Relaxed structures: LaYS2

One point defect at a time was put into LaYS2: S vacancy; La vacancy. The perfect cell has 28 atoms. Its lattice was held, and the atoms relaxed.

LaYS2 (R-3m), relaxed in r2SCAN:
{"group": "R-3m", "cell": {"a": 3.997, "c": 20.145}, "sites": [["La", "3a", 0, 0, 0], ["S", "6c", 0, 0, 0.2427], ["Y", "3b", 0, 0, 0.5]]}

LaYS2 (R-3m), relaxed in PBEsol:
{"group": "R-3m", "cell": {"a": 3.948, "c": 19.828}, "sites": [["La", "3a", 0, 0, 0], ["S", "6c", 0, 0, 0.2433], ["Y", "3b", 0, 0, 0.5]]}

LaYS2 (R-3m), relaxed in r2SCAN+SOC:
{"group": "R-3m", "cell": {"a": 3.998, "c": 20.13}, "sites": [["La", "3a", 0, 0, 0], ["S", "6c", 0, 0, 0.2428], ["Y", "3b", 0, 0, 0.5]]}

A neutral S vacancy in LaYS2 (R-3m), 28-atom cell, relaxed in r2SCAN:
{"group": "R3", "cell": {"a": 10.574, "c": 20.145}, "sites": [["La", "3a", 0, 0, 0.2857], ["La", "9b", 0.0476, 0.2402, 0.9516], ["La", "9b", 0.1414, 0.7143, 0.2859], ["S", "3a", 0, 0, 0.5289], ["S", "9b", 0.0475, 0.238, 0.7096], ["S", "9b", 0.0475, 0.2376, 0.1947], ["S", "9b", 0.1424, 0.714, 0.5285], ["S", "9b", 0.1439, 0.7156, 0.0431], ["Y", "3a", 0, 0, 0.7861], ["Y", "9b", 0.0486, 0.2389, 0.4522], ["Y", "9b", 0.1403, 0.715, 0.7868]]}

A neutral S vacancy in LaYS2 (R-3m), 28-atom cell, relaxed in PBEsol:
{"group": "R3", "cell": {"a": 10.445, "c": 19.828}, "sites": [["La", "3a", 0, 0, 0.2857], ["La", "9b", 0.0475, 0.2408, 0.9512], ["La", "9b", 0.1421, 0.7146, 0.2858], ["S", "3a", 0, 0, 0.5293], ["S", "9b", 0.0473, 0.2374, 0.1952], ["S", "9b", 0.048, 0.2385, 0.709], ["S", "9b", 0.1426, 0.714, 0.5292], ["S", "9b", 0.1436, 0.7158, 0.0424], ["Y", "3a", 0, 0, 0.7859], ["Y", "9b", 0.0486, 0.2389, 0.4523], ["Y", "9b", 0.1394, 0.715, 0.7872]]}

A neutral S vacancy in LaYS2 (R-3m), 28-atom cell, relaxed in r2SCAN+SOC:
{"group": "R3", "cell": {"a": 10.577, "c": 20.13}, "sites": [["La", "3a", 0, 0, 0.2857], ["La", "9b", 0.0477, 0.2402, 0.9516], ["La", "9b", 0.1414, 0.7144, 0.2859], ["S", "3a", 0, 0, 0.5289], ["S", "9b", 0.0475, 0.2376, 0.1947], ["S", "9b", 0.0475, 0.238, 0.7096], ["S", "9b", 0.1424, 0.714, 0.5285], ["S", "9b", 0.1439, 0.7156, 0.0431], ["Y", "3a", 0, 0, 0.7861], ["Y", "9b", 0.0486, 0.2389, 0.4522], ["Y", "9b", 0.1403, 0.715, 0.7868]]}

A neutral La vacancy in LaYS2 (R-3m), 28-atom cell, relaxed in r2SCAN:
{"group": "R-3", "cell": {"a": 10.574, "c": 20.145}, "sites": [["La", "18f", 0.0485, 0.2391, 0.667], ["S", "6c", 0, 0, 0.2431], ["S", "18f", 0.047, 0.2388, 0.424], ["S", "18f", 0.0485, 0.2386, 0.9101], ["Y", "3b", 0, 0, 0.5], ["Y", "18f", 0.0485, 0.2355, 0.166]]}

A neutral La vacancy in LaYS2 (R-3m), 28-atom cell, relaxed in PBEsol:
{"group": "R-3", "cell": {"a": 10.445, "c": 19.828}, "sites": [["La", "18f", 0.0487, 0.2396, 0.6669], ["S", "6c", 0, 0, 0.2437], ["S", "18f", 0.0472, 0.2387, 0.4234], ["S", "18f", 0.0481, 0.2371, 0.9108], ["Y", "3b", 0, 0, 0.5], ["Y", "18f", 0.0482, 0.2359, 0.1663]]}

A neutral La vacancy in LaYS2 (R-3m), 28-atom cell, relaxed in r2SCAN+SOC:
{"group": "R-3", "cell": {"a": 10.577, "c": 20.13}, "sites": [["La", "18f", 0.0485, 0.2391, 0.667], ["S", "6c", 0, 0, 0.2431], ["S", "18f", 0.047, 0.2388, 0.424], ["S", "18f", 0.0485, 0.2387, 0.9101], ["Y", "3b", 0, 0, 0.5], ["Y", "18f", 0.0485, 0.2355, 0.166]]}
